Relaxed structures from a DFT study of Mo on Si's site in Si2ON2 (Cmc21)

They can include metastable forms and reference structures, such as a clean host or a free molecule. Learned potentials proposed many of the starting structures, and made any amorphous part.

A periodic cell (MoN32O16Si31, charge -2, atomic moments summing to 1.8 μB), relaxed in r2SCAN:
80
Lattice="8.8846 -5.5009 0 -8.8846 -5.5009 0 0 -5.5009 -9.712" pbc="T T T"
Si -1.346 -15.568 -9.605
Mo 1.116 -15.636 -9.639
O -4.493 -12.533 -9.51
O 4.489 -12.519 -9.524
O 0.012 -9.861 -9.477
N -2.633 -14.446 -9.015
N -1.968 -11.683 -8.972
N 1.947 -11.701 -8.987
N 2.562 -9.001 -9.001
N -2.483 -8.912 -8.966
N 1.804 -6.388 -8.972
N 2.571 -14.356 -8.933
N 7.009 -11.666 -8.942
O -0.266 -15.016 -8.333
Si 1.591 -11.861 -7.312
Si -1.564 -11.838 -7.305
Si -5.994 -9.09 -7.314
Si -2.851 -9.068 -7.291
Si 2.88 -9.099 -7.313
Si 6.02 -9.083 -7.323
Si 1.555 -6.361 -7.297
Si -1.556 -6.297 -7.273
O 0.01 -12.115 -7.058
O -4.413 -9.392 -7.021
O 4.445 -9.371 -7.02
O -0.006 -6.635 -6.904
N 1.971 -10.348 -6.56
N -2.47 -13.08 -6.539
N 2.493 -13.098 -6.533
N -6.851 -10.377 -6.538
N 6.828 -10.351 -6.484
N -1.935 -10.324 -6.543
N -2.474 -7.571 -6.528
N 2.484 -7.607 -6.544
Si -1.553 -10.172 -4.868
Si 1.605 -10.202 -4.88
Si -6.016 -7.461 -4.88
Si 2.889 -7.455 -4.887
Si -2.859 -7.433 -4.861
Si 6.043 -7.42 -4.869
Si -1.584 -4.681 -4.864
Si 1.588 -4.717 -4.897
O 0.028 -9.851 -4.653
O 0.008 -4.392 -4.667
O -4.44 -7.136 -4.623
O 4.462 -7.102 -4.649
N 1.93 -11.737 -4.17
N -1.937 -11.673 -4.11
N -6.389 -8.974 -4.13
N 2.547 -8.961 -4.141
N -2.472 -8.934 -4.101
N 6.43 -8.915 -4.092
N -1.955 -6.183 -4.091
N 1.953 -6.221 -4.12
Si -7.292 -6.342 -2.478
Si 2.863 -3.612 -2.46
Si -2.858 -9.107 -2.416
Si 2.888 -9.126 -2.446
Si 1.583 -6.371 -2.448
Si -1.578 -6.339 -2.425
Si 7.33 -6.286 -2.418
Si -2.832 -3.554 -2.422
O 0.012 -12.187 -2.26
O -4.448 -9.414 -2.229
O 4.485 -9.374 -2.204
O 0 -6.68 -2.201
N 2 -10.378 -1.819
N -1.964 -10.322 -1.656
N -6.404 -7.62 -1.716
N -2.52 -7.565 -1.684
N 2.52 -7.592 -1.698
N 6.438 -7.56 -1.669
N 1.94 -4.855 -1.701
N -1.922 -4.817 -1.676
Si -2.926 -7.43 -0.012
Si 2.92 -7.428 -0.017
Si -1.571 -4.669 0
Si 1.587 -4.701 -0.022
Si 2.837 -1.96 -0.042
Si -2.817 -1.863 0

A periodic cell (MoN32O16Si31, charge -3, atomic moments summing to 1 μB), relaxed in r2SCAN:
80
Lattice="8.8846 -5.5009 0 -8.8846 -5.5009 0 0 -5.5009 -9.712" pbc="T T T"
Si -2.884 -12.9 -9.692
Si -1.568 -10.115 -9.7
Si -2.897 -7.356 -9.705
Si -1.329 -15.602 -9.584
O -4.473 -12.582 -9.482
O 4.391 -12.647 -9.524
O 0.023 -9.839 -9.474
N 2.429 -14.466 -8.993
N 1.907 -11.721 -9.015
N -1.981 -11.615 -8.953
N 6.832 -11.631 -8.966
N 2.576 -9.013 -9.014
N -2.473 -8.874 -8.967
N -2.454 -14.357 -8.922
N 1.783 -6.401 -8.922
O -0.302 -4.8 -8.091
Si -6.032 -9.114 -7.382
Si -1.352 -6.073 -7.38
Si -1.59 -11.759 -7.285
Si 1.573 -11.848 -7.332
Si 2.889 -9.071 -7.323
Si -2.847 -8.951 -7.284
Si 6.038 -9.029 -7.269
Si 1.504 -6.344 -7.277
O -0.014 -12.087 -7.062
O -4.425 -9.329 -7.093
O 4.457 -9.335 -7.059
O 0.017 -6.812 -6.735
N 2.464 -13.105 -6.579
N 1.981 -10.337 -6.581
N 2.539 -7.568 -6.569
N -2.451 -7.457 -6.569
N -2.488 -13 -6.51
N -6.847 -10.367 -6.523
N -1.942 -10.244 -6.53
N 6.794 -10.289 -6.417
Si 1.626 -10.173 -4.896
Si -1.533 -10.087 -4.862
Si -6.018 -7.449 -4.928
Si -2.846 -7.353 -4.925
Si 2.926 -7.404 -4.927
Si 1.592 -4.692 -4.899
Si 6.069 -7.343 -4.838
Si -1.587 -4.634 -4.837
O 0.057 -9.782 -4.657
O -4.449 -7.099 -4.669
O 4.486 -7.02 -4.612
O 0.014 -4.369 -4.639
N 1.897 -11.74 -4.204
N 2.628 -8.932 -4.216
N -1.887 -11.604 -4.093
N -6.389 -8.941 -4.135
N -2.458 -8.849 -4.106
N 6.464 -8.838 -4.069
N 1.963 -6.199 -4.134
N -1.991 -6.119 -4.063
Si 2.939 -9.035 -2.525
Si -7.273 -6.291 -2.49
Si 1.582 -6.328 -2.47
Si 2.86 -3.555 -2.464
Si -2.86 -9.03 -2.427
Si -1.586 -6.287 -2.416
Si 7.309 -6.206 -2.382
Si -2.808 -3.498 -2.414
O -4.451 -9.342 -2.246
O 4.507 -9.338 -2.215
O -0.002 -6.628 -2.218
O 0.02 -12.02 -2.116
N 1.981 -10.256 -1.991
N -2.009 -10.251 -1.661
N -6.395 -7.558 -1.708
N 2.515 -7.553 -1.738
N -2.521 -7.505 -1.661
N 6.417 -7.501 -1.667
N -1.905 -4.76 -1.666
N 1.936 -4.809 -1.718
Mo 1.008 -10.312 -0.233
Si 2.818 -7.518 -0.028
Si 1.592 -4.699 -0.031
Si 2.825 -1.937 -0.004

A periodic cell (MoN32O16Si31, charge +2), relaxed in HSE06:
80
Lattice="8.8846 -5.5009 0 -8.8846 -5.5009 0 0 -5.5009 -9.712" pbc="T T T"
Si -1.568 -10.185 -9.708
Si 7.123 -10.169 -9.71
O -0.147 -15.266 -9.456
O 4.476 -12.577 -9.505
O -4.473 -12.533 -9.492
O 0.001 -9.849 -9.456
N 1.94 -11.691 -8.959
N 6.923 -11.681 -8.953
N 2.507 -8.958 -8.963
N -2.49 -8.942 -8.95
N -2.61 -14.419 -8.946
N 2.583 -14.376 -8.906
N -6.932 -11.713 -8.945
N -1.948 -11.688 -8.949
Si -1.565 -11.841 -7.277
Si 1.562 -11.839 -7.28
Si -2.823 -9.087 -7.271
Si 2.866 -9.1 -7.278
Si 5.982 -9.07 -7.254
Si -1.592 -6.318 -7.279
Si -5.945 -9.072 -7.189
Si 1.564 -6.345 -7.214
O 0.005 -12.206 -7.054
O -0.004 -6.639 -7.088
O -4.399 -9.438 -7.016
O 4.421 -9.419 -6.992
N -2.511 -13.064 -6.52
N 2.526 -13.06 -6.527
N -6.935 -10.315 -6.538
N -1.896 -10.322 -6.522
N 1.914 -10.322 -6.539
N 6.937 -10.311 -6.533
N -2.489 -7.57 -6.525
N 2.51 -7.574 -6.536
Si 1.56 -10.168 -4.869
Si -5.99 -7.421 -4.857
Si -2.861 -7.417 -4.853
Si 2.896 -7.409 -4.867
Si -1.574 -4.669 -4.858
Si -1.558 -10.166 -4.845
Si 6.026 -7.415 -4.846
Si 1.56 -4.669 -4.85
O 0.01 -9.834 -4.564
O -4.433 -7.093 -4.595
O 4.453 -7.088 -4.586
O 0 -4.344 -4.623
N -1.926 -11.68 -4.094
N 1.932 -11.696 -4.131
N -6.386 -8.934 -4.113
N -2.5 -8.929 -4.103
N 2.524 -8.933 -4.135
N 6.398 -8.928 -4.099
N -1.939 -6.177 -4.102
N 1.94 -6.189 -4.114
Si 2.965 -9.033 -2.506
Si -7.338 -6.417 -2.502
Si -2.897 -9.064 -2.443
Si 1.543 -6.35 -2.447
Si -1.576 -6.341 -2.431
Si 7.291 -6.314 -2.424
Si -2.818 -3.586 -2.43
Si 2.861 -3.621 -2.449
O -4.461 -9.4 -2.179
O 4.481 -9.403 -2.168
O -0.009 -6.701 -2.185
O -0.003 -12.06 -2.123
N 2.019 -10.349 -1.763
N -2.007 -10.32 -1.669
N -6.424 -7.605 -1.687
N -2.52 -7.567 -1.671
N 2.471 -7.612 -1.665
N 6.424 -7.584 -1.668
N 1.937 -4.854 -1.679
N -1.922 -4.832 -1.669
Si -2.893 -7.396 -0.003
Si 2.92 -7.334 -0.028
Si 1.553 -4.686 -0.01
Mo -7.311 -4.629 -0.034
Si 2.904 -2.005 -0.041
Si -2.838 -1.946 -0.005

A periodic cell (MoN32O16Si31, charge +1, net moment 1 μB), relaxed in HSE06:
80
Lattice="8.8846 -5.5009 0 -8.8846 -5.5009 0 0 -5.5009 -9.712" pbc="T T T"
Si -1.566 -10.192 -9.708
Mo -7.376 -10.08 -9.699
O -0.222 -15.069 -9.534
O -4.471 -12.519 -9.515
O 4.514 -12.498 -9.527
O 0.006 -9.869 -9.454
N -1.951 -11.699 -8.953
N 1.967 -11.696 -8.953
N 6.979 -11.678 -8.961
N 2.521 -8.962 -8.961
N -2.49 -8.939 -8.951
N 6.207 -8.937 -8.952
N 2.689 -14.362 -8.894
N -6.938 -11.746 -8.938
Si -1.558 -11.849 -7.284
Si 1.574 -11.848 -7.281
Si -2.819 -9.086 -7.268
Si 2.856 -9.099 -7.274
Si 5.961 -9.074 -7.258
Si -1.576 -6.312 -7.278
Si -5.928 -9.067 -7.201
Si 1.569 -6.349 -7.242
O 0.01 -12.215 -7.065
O -4.381 -9.433 -6.956
O 4.408 -9.419 -6.954
O -0.002 -6.625 -7.025
N -2.509 -13.068 -6.527
N 2.529 -13.062 -6.514
N -6.922 -10.317 -6.546
N -1.883 -10.325 -6.532
N 1.908 -10.328 -6.536
N 6.923 -10.31 -6.537
N -2.483 -7.565 -6.53
N 2.497 -7.582 -6.527
Si -1.553 -10.176 -4.851
Si 1.567 -10.178 -4.861
Si -2.862 -7.423 -4.858
Si 2.888 -7.422 -4.862
Si 6.021 -7.423 -4.853
Si -1.576 -4.675 -4.863
Si 1.565 -4.679 -4.861
Si -5.997 -7.428 -4.847
O 0.011 -9.846 -4.566
O -4.433 -7.106 -4.593
O 4.45 -7.095 -4.601
O -0.001 -4.358 -4.639
N -1.935 -11.686 -4.103
N 1.934 -11.703 -4.125
N -6.399 -8.94 -4.11
N -2.492 -8.936 -4.111
N 2.519 -8.938 -4.126
N 6.398 -8.934 -4.101
N -1.944 -6.181 -4.102
N 1.949 -6.19 -4.107
Si -2.9 -9.074 -2.451
Si 2.924 -9.062 -2.476
Si -7.334 -6.39 -2.477
Si 1.561 -6.352 -2.436
Si -1.571 -6.348 -2.431
Si 7.291 -6.328 -2.431
Si -2.838 -3.597 -2.43
Si 2.85 -3.608 -2.443
O -0.013 -12.094 -2.153
O -4.467 -9.392 -2.201
O 4.467 -9.409 -2.179
O -0.001 -6.692 -2.194
N 1.974 -10.349 -1.774
N -2.036 -10.343 -1.677
N -6.429 -7.605 -1.68
N -2.505 -7.583 -1.673
N 2.49 -7.603 -1.658
N 6.43 -7.601 -1.671
N 1.943 -4.851 -1.673
N -1.931 -4.841 -1.668
Si -2.906 -7.406 -0.008
Si 2.961 -7.354 -0.014
Si 1.571 -4.693 -0.001
Si 7.129 -4.646 -0.007
Si 2.887 -1.975 -0.025
Si -2.818 -1.93 -0.007

A periodic cell (MoN32O16Si31, net moment 2 μB), relaxed in HSE06:
80
Lattice="8.8846 -5.5009 0 -8.8846 -5.5009 0 0 -5.5009 -9.712" pbc="T T T"
Si -1.566 -10.195 -9.703
Si 1.584 -10.204 -9.711
Si 7.102 -10.12 -9.691
O 4.521 -12.478 -9.556
O -4.513 -12.488 -9.536
O -0.319 -14.989 -9.393
O 0.01 -9.89 -9.449
N -1.975 -11.701 -8.953
N 1.973 -11.706 -8.958
N 2.534 -8.975 -8.964
N 6.109 -8.937 -8.953
N 1.869 -6.28 -8.951
N 6.971 -11.668 -8.95
N -6.151 -8.87 -8.905
N -2.482 -8.933 -8.947
Si -1.557 -11.851 -7.289
Si 1.581 -11.865 -7.289
Si -2.813 -9.083 -7.263
Si 2.841 -9.1 -7.275
Si 5.932 -9.068 -7.251
Si -1.565 -6.301 -7.272
Si 1.575 -6.344 -7.28
Si -5.912 -9.087 -7.238
O 0.01 -12.222 -7.079
O -0.002 -6.598 -6.977
O -4.361 -9.431 -6.924
O 4.39 -9.417 -6.91
N -2.511 -13.063 -6.526
N 2.534 -13.081 -6.525
N -6.892 -10.331 -6.548
N -1.869 -10.324 -6.531
N 1.903 -10.341 -6.543
N 6.905 -10.301 -6.534
N -2.471 -7.562 -6.527
N 2.48 -7.589 -6.528
Si 1.584 -10.193 -4.86
Si -6 -7.45 -4.86
Si -2.859 -7.421 -4.857
Si 2.888 -7.437 -4.871
Si -1.568 -4.671 -4.868
Si 1.583 -4.7 -4.876
Si -1.538 -10.172 -4.85
Si 6.028 -7.414 -4.848
O 0.011 -4.375 -4.655
O 0.025 -9.846 -4.569
O -4.433 -7.122 -4.6
O 4.455 -7.095 -4.61
N -1.933 -11.674 -4.094
N 1.93 -11.728 -4.147
N -6.391 -8.96 -4.115
N 2.544 -8.953 -4.137
N -2.474 -8.929 -4.105
N 6.43 -8.918 -4.098
N -1.952 -6.172 -4.098
N 1.954 -6.206 -4.105
Si 2.933 -9.093 -2.472
Si -7.293 -6.369 -2.474
Si -2.898 -9.074 -2.446
Si 1.568 -6.371 -2.434
Si -1.574 -6.347 -2.426
Si 7.319 -6.31 -2.42
Si -2.81 -3.578 -2.429
Si 2.847 -3.618 -2.444
O 0.012 -12.07 -2.167
O -4.463 -9.409 -2.218
O 4.501 -9.364 -2.196
O -0.004 -6.701 -2.202
N 2.053 -10.38 -1.809
N -2.025 -10.33 -1.662
N -6.438 -7.63 -1.688
N -2.522 -7.575 -1.669
N 2.49 -7.617 -1.662
N 6.469 -7.591 -1.662
N 1.942 -4.865 -1.675
N -1.92 -4.835 -1.665
Mo 1.415 -10.02 -0.011
Si -2.96 -7.398 -0.006
Si 2.965 -7.383 -0.011
Si -2.814 -1.92 -0.004
Si 2.827 -1.948 -0.019

A periodic cell (MoN32O16Si31, charge -1, net moment 3 μB), relaxed in HSE06:
80
Lattice="8.8846 -5.5009 0 -8.8846 -5.5009 0 0 -5.5009 -9.712" pbc="T T T"
Si -3 -12.853 -9.702
Si -1.534 -10.165 -9.688
Si -2.827 -7.391 -9.701
O 4.479 -12.576 -9.557
O -4.55 -12.426 -9.555
Si 7.118 -10.03 -9.595
O 0.051 -9.901 -9.451
O -0.399 -14.883 -9.065
N 2.602 -14.449 -8.95
N 1.96 -11.758 -8.981
N 2.601 -9.035 -8.988
N 1.78 -6.398 -8.981
N -1.992 -11.664 -8.941
N 6.913 -11.618 -8.923
N -2.43 -8.893 -8.933
N 5.999 -8.896 -8.941
Si 1.579 -11.908 -7.311
Si -1.566 -11.821 -7.28
Si -5.971 -9.139 -7.321
Si -2.834 -9.061 -7.265
Si 2.845 -9.128 -7.287
Si 1.54 -6.379 -7.32
Si -1.591 -6.273 -7.257
Si 5.913 -9.031 -7.231
O -0.005 -12.19 -7.068
O -4.389 -9.424 -7.011
O -0.038 -6.596 -6.953
O 4.387 -9.398 -6.85
N -6.873 -10.397 -6.556
N 1.926 -10.387 -6.564
N 2.507 -13.14 -6.55
N -2.513 -13.028 -6.507
N -1.888 -10.296 -6.512
N 6.885 -10.272 -6.514
N 2.447 -7.627 -6.543
N -2.502 -7.54 -6.514
Si 1.612 -10.239 -4.877
Si -6.013 -7.512 -4.893
Si 2.892 -7.48 -4.894
Si 1.605 -4.757 -4.898
Si -1.555 -4.643 -4.862
Si -1.52 -10.135 -4.839
Si -2.869 -7.398 -4.843
Si 6.045 -7.371 -4.825
O 0.035 -4.406 -4.663
O 0.055 -9.842 -4.594
O -4.452 -7.149 -4.603
O 4.457 -7.096 -4.622
N 1.895 -11.802 -4.195
N 2.597 -9.008 -4.167
N -1.93 -11.621 -4.051
N -6.355 -9.027 -4.134
N -2.431 -8.886 -4.075
N 6.501 -8.859 -4.08
N 1.944 -6.264 -4.12
N -1.983 -6.131 -4.082
Si 2.986 -9.145 -2.489
Si -7.217 -6.389 -2.496
Si 2.879 -3.673 -2.46
Si -2.86 -9.045 -2.413
Si 1.576 -6.422 -2.449
Si -1.577 -6.315 -2.416
Si 7.37 -6.243 -2.374
Si -2.746 -3.517 -2.414
O -4.419 -9.446 -2.229
O 4.574 -9.281 -2.214
O -0.013 -6.706 -2.217
O 0.068 -11.992 -2.127
N 2.247 -10.48 -1.856
N -6.432 -7.702 -1.71
N 2.478 -7.674 -1.695
N -2.542 -7.526 -1.651
N 1.973 -4.92 -1.692
N -1.873 -4.792 -1.656
N -1.93 -10.25 -1.602
N 6.516 -7.53 -1.636
Mo 1.235 -10.157 -0.118
Si 2.91 -7.494 -0.022
Si 1.624 -4.748 -0.012
Si 2.813 -1.976 -0.034

A periodic cell (MoN32O16Si31, charge -2, net moment 2 μB), relaxed in HSE06:
80
Lattice="8.8846 -5.5009 0 -8.8846 -5.5009 0 0 -5.5009 -9.712" pbc="T T T"
Si -1.316 -15.537 -9.705
Si -2.876 -12.977 -9.692
Si 2.884 -12.942 -9.699
Si -1.593 -10.184 -9.694
Si 1.576 -10.204 -9.707
Si -2.853 -7.374 -9.694
Si 2.846 -7.44 -9.703
O -4.452 -12.626 -9.485
O 4.452 -12.542 -9.548
O -0.007 -9.876 -9.481
N 1.943 -11.698 -8.952
N 2.53 -8.993 -8.963
N 1.891 -6.29 -8.96
N 2.562 -14.364 -8.882
N -1.984 -11.688 -8.94
N 6.926 -11.655 -8.937
N 6.311 -8.991 -8.941
N -2.507 -8.926 -8.947
Si -1.575 -11.856 -7.283
Si 1.577 -11.877 -7.286
Si -5.986 -9.102 -7.277
Si -2.857 -9.084 -7.27
Si 2.858 -9.11 -7.283
Si 5.99 -9.111 -7.287
Si 1.564 -6.354 -7.327
Si -1.568 -6.324 -7.303
O -0.003 -12.181 -7.039
O -4.413 -9.42 -6.963
O 4.423 -9.416 -6.968
O -0.007 -6.64 -6.97
N -2.498 -13.095 -6.519
N 2.495 -13.105 -6.503
N -6.908 -10.36 -6.526
N 1.938 -10.36 -6.532
N -1.924 -10.336 -6.524
N 6.923 -10.332 -6.506
N -2.478 -7.58 -6.514
N 2.47 -7.609 -6.527
Si 1.588 -10.228 -4.853
Si -6.011 -7.479 -4.854
Si 2.867 -7.465 -4.873
Si 6.02 -7.44 -4.85
Si 1.585 -4.724 -4.867
Si -1.562 -10.194 -4.846
Si -2.861 -7.444 -4.849
Si -1.573 -4.69 -4.848
O 0.015 -9.894 -4.608
O -4.439 -7.151 -4.603
O 4.442 -7.132 -4.624
O 0.01 -4.394 -4.619
N 1.933 -11.758 -4.138
N -1.964 -11.691 -4.09
N -6.377 -8.99 -4.096
N 2.519 -8.974 -4.126
N -2.468 -8.942 -4.091
N 6.411 -8.938 -4.08
N -1.974 -6.185 -4.082
N 1.954 -6.226 -4.098
Si -7.31 -6.411 -2.458
Si -2.837 -9.116 -2.409
Si 2.858 -9.132 -2.439
Si 1.573 -6.376 -2.426
Si -1.594 -6.348 -2.41
Si 7.326 -6.335 -2.408
Si -2.866 -3.579 -2.408
Si 2.891 -3.634 -2.423
O 0 -12.266 -2.264
O -4.419 -9.461 -2.212
O 4.446 -9.405 -2.197
O -0.013 -6.632 -2.236
N 1.942 -10.408 -1.816
N -1.894 -10.331 -1.671
N -6.381 -7.638 -1.681
N -2.529 -7.583 -1.672
N 2.485 -7.619 -1.675
N 6.404 -7.582 -1.657
N 1.96 -4.871 -1.668
N -1.962 -4.836 -1.654
Mo 1.089 -10 -0.076
O -0.246 -8.658 -0.136

A periodic cell (MoN32O16Si31, charge -3, net moment 1 μB), relaxed in HSE06:
80
Lattice="8.8846 -5.5009 0 -8.8846 -5.5009 0 0 -5.5009 -9.712" pbc="T T T"
Si 2.975 -12.903 -9.706
Si -1.627 -10.234 -9.71
Si 1.563 -10.183 -9.693
Si 2.813 -7.37 -9.697
O 4.521 -12.361 -9.637
Mo 0.965 -15.214 -9.493
O -4.451 -12.664 -9.511
O -0.042 -9.916 -9.475
O 0.192 -13.751 -9.082
N -6.996 -11.704 -8.958
N -1.992 -11.738 -8.956
N 6.342 -9.052 -9.005
N -2.578 -8.989 -8.967
N 2.467 -8.929 -8.959
N -1.887 -6.293 -8.963
N 2.019 -11.653 -8.936
N -5.941 -8.869 -8.946
Si -1.547 -11.886 -7.306
Si 1.6 -11.841 -7.286
Si -5.933 -9.071 -7.31
Si -2.875 -9.121 -7.27
Si 2.86 -9.064 -7.292
Si 6.019 -9.148 -7.343
Si -1.521 -6.374 -7.311
Si 1.575 -6.291 -7.334
O 0.022 -12.068 -6.973
O 4.436 -9.394 -7.047
O 0.026 -6.666 -6.92
O -4.398 -9.414 -6.82
N -2.451 -13.15 -6.555
N 2.496 -13.08 -6.51
N -1.945 -10.376 -6.549
N 6.897 -10.393 -6.536
N -6.876 -10.316 -6.52
N 1.971 -10.321 -6.519
N -2.449 -7.621 -6.53
N 2.496 -7.562 -6.53
Si -1.572 -10.235 -4.877
Si -2.868 -7.49 -4.87
Si 6.029 -7.495 -4.893
Si -6.033 -7.431 -4.85
Si 2.871 -7.434 -4.869
Si -1.58 -4.742 -4.88
Si 1.592 -4.684 -4.877
Si 1.586 -10.18 -4.845
O 4.464 -7.15 -4.654
O -0.005 -4.417 -4.654
O -0.007 -9.885 -4.642
O -4.438 -7.153 -4.624
N -1.943 -11.753 -4.142
N 1.955 -11.688 -4.102
N -2.503 -8.999 -4.11
N 6.386 -9.002 -4.117
N -6.438 -8.923 -4.083
N 2.482 -8.917 -4.101
N -1.955 -6.243 -4.103
N 1.988 -6.171 -4.092
Si 7.292 -6.396 -2.454
Si -2.888 -9.169 -2.428
Si 2.803 -9.107 -2.39
Si -1.574 -6.401 -2.43
Si -7.344 -6.271 -2.402
Si 1.6 -6.333 -2.421
Si -2.902 -3.65 -2.443
Si 2.822 -3.547 -2.411
O -0.023 -12.235 -2.274
O -4.487 -9.38 -2.224
O 4.41 -9.44 -2.234
O 0.014 -6.653 -2.239
N -2.061 -10.45 -1.697
N 1.81 -10.273 -1.742
N -2.474 -7.655 -1.682
N 6.421 -7.676 -1.693
N -6.42 -7.548 -1.67
N 2.544 -7.541 -1.681
N -1.991 -4.902 -1.675
N 1.912 -4.808 -1.665
Si -2.878 -7.53 -0.003
Si 7.521 -4.752 -0.022
Si -2.862 -1.937 -0.026

A periodic cell (MoN32O16Si31, charge -4, net moment 2 μB), relaxed in HSE06:
80
Lattice="8.8846 -5.5009 0 -8.8846 -5.5009 0 0 -5.5009 -9.712" pbc="T T T"
Si 2.86 -12.957 -9.701
Si 1.568 -10.175 -9.711
Si 7.578 -10.225 -9.679
Si 2.852 -7.43 -9.684
O -4.416 -12.678 -9.493
O 4.422 -12.522 -9.519
O -0.02 -9.847 -9.493
N -2.409 -14.454 -8.97
N 2.551 -14.403 -8.954
N -1.954 -11.681 -8.982
N 1.911 -11.685 -8.968
N 6.902 -11.722 -8.999
N 2.522 -8.987 -8.958
N -2.542 -8.932 -8.995
N 1.964 -6.309 -8.852
O -0.26 -4.867 -8.135
Si -1.294 -6.107 -7.414
Si -1.58 -11.799 -7.306
Si 1.583 -11.824 -7.28
Si -5.999 -9.06 -7.336
Si 2.875 -9.065 -7.278
Si 6.046 -9.09 -7.318
Si -2.84 -8.975 -7.292
Si 1.552 -6.303 -7.255
O -0.008 -12.107 -7.056
O 4.458 -9.362 -7.089
O -4.405 -9.319 -7.004
O 0.066 -6.826 -6.768
N -2.493 -13.053 -6.559
N -1.933 -10.278 -6.571
N -2.404 -7.489 -6.585
N 2.475 -13.066 -6.514
N -6.841 -10.32 -6.488
N 1.973 -10.32 -6.514
N 2.554 -7.549 -6.544
N 6.809 -10.339 -6.45
Si -1.555 -10.134 -4.892
Si -2.837 -7.385 -4.946
Si 2.892 -7.377 -4.906
Si 6.021 -7.393 -4.892
Si -1.592 -4.663 -4.858
Si 1.591 -4.642 -4.869
Si 1.619 -10.191 -4.805
Si -6.031 -7.384 -4.843
O 0.024 -9.84 -4.655
O -4.424 -7.111 -4.672
O 4.46 -7.043 -4.633
O -0.003 -4.358 -4.646
N -1.998 -11.629 -4.165
N 2.575 -8.878 -4.194
N 1.959 -11.685 -4.067
N -6.405 -8.902 -4.091
N -2.466 -8.886 -4.138
N 6.401 -8.892 -4.105
N -1.962 -6.158 -4.083
N 1.966 -6.15 -4.106
O -0.086 -12.351 -2.529
Si -2.853 -9.099 -2.461
Si 2.88 -8.975 -2.507
Si 7.276 -6.321 -2.478
Si -1.573 -6.329 -2.433
Si 1.602 -6.279 -2.437
Si -2.88 -3.559 -2.442
Si 2.855 -3.505 -2.426
O 4.435 -9.398 -2.225
O -4.451 -9.346 -2.247
O 0.017 -6.601 -2.203
Si -7.454 -6.233 -2.228
N 1.792 -10.089 -2.026
N -2.016 -10.358 -1.724
N -2.464 -7.586 -1.686
N 6.344 -7.565 -1.702
N -6.381 -7.53 -1.652
N 2.569 -7.471 -1.708
N -1.963 -4.815 -1.686
N 1.931 -4.766 -1.679
Mo 1.053 -10.329 -0.199
Si -2.84 -7.484 -0.008
Si -1.603 -4.659 -0.01
Si -2.905 -1.891 -0.022

A periodic cell (MoN32O16Si31, charge -1, net moment 1 μB), relaxed in HSE06:
80
Lattice="8.8846 -5.5009 0 -8.8846 -5.5009 0 0 -5.5009 -9.712" pbc="T T T"
Si -1.562 -10.195 -9.705
Si 1.6 -10.226 -9.705
Si 7.109 -10.098 -9.704
Mo 1.36 -15.519 -9.555
O -4.506 -12.487 -9.554
O 4.547 -12.409 -9.565
O 0.018 -9.905 -9.45
O -0.381 -14.857 -9.443
N -1.974 -11.706 -8.958
N 1.979 -11.73 -8.957
N 7.01 -11.66 -8.962
N 2.572 -9.018 -8.964
N 6.059 -8.954 -8.962
N 1.862 -6.373 -8.951
N -6.031 -8.865 -8.909
N -2.478 -8.926 -8.949
Si -1.553 -11.856 -7.296
Si 1.591 -11.878 -7.288
Si -5.887 -9.078 -7.252
Si -2.809 -9.079 -7.263
Si 2.84 -9.108 -7.265
Si 5.922 -9.073 -7.26
Si 1.575 -6.356 -7.309
Si -1.545 -6.295 -7.28
O 0.012 -12.226 -7.08
O -4.343 -9.429 -6.873
O 4.39 -9.419 -6.878
O 0.001 -6.604 -6.937
N -6.879 -10.334 -6.568
N -2.51 -13.068 -6.534
N 2.531 -13.087 -6.509
N 1.909 -10.356 -6.532
N -1.859 -10.325 -6.542
N 6.904 -10.3 -6.541
N -2.467 -7.552 -6.536
N 2.468 -7.606 -6.513
Si -1.537 -10.181 -4.858
Si 2.877 -7.459 -4.86
Si -2.859 -7.423 -4.865
Si 6.02 -7.423 -4.855
Si -1.566 -4.673 -4.873
Si 1.591 -4.71 -4.896
Si 1.593 -10.207 -4.841
Si -6.01 -7.452 -4.845
O 0.015 -4.381 -4.675
O 0.024 -9.864 -4.578
O -4.432 -7.134 -4.599
O 4.45 -7.109 -4.62
N -1.947 -11.679 -4.105
N 1.937 -11.732 -4.12
N -6.394 -8.972 -4.119
N 2.532 -8.963 -4.111
N -2.466 -8.931 -4.117
N 6.428 -8.925 -4.1
N -1.952 -6.175 -4.101
N 1.956 -6.209 -4.11
Si -2.896 -9.085 -2.458
Si 2.89 -9.123 -2.42
Si -1.565 -6.354 -2.428
Si 1.588 -6.376 -2.434
Si -7.296 -6.34 -2.426
Si 7.32 -6.326 -2.429
Si -2.834 -3.588 -2.428
Si 2.841 -3.62 -2.447
O -0.001 -12.132 -2.206
O -4.463 -9.413 -2.24
O 4.486 -9.387 -2.201
O 0.006 -6.695 -2.213
N 1.997 -10.37 -1.755
N -2.035 -10.347 -1.675
N -6.433 -7.641 -1.69
N -2.513 -7.586 -1.676
N 2.536 -7.59 -1.674
N 6.458 -7.6 -1.669
N 1.944 -4.868 -1.674
N -1.922 -4.841 -1.668
Si -2.961 -7.408 -0.013
Si 3.001 -7.401 -0.013
Si 2.835 -1.975 -0.023
Si -2.806 -1.902 -0.009
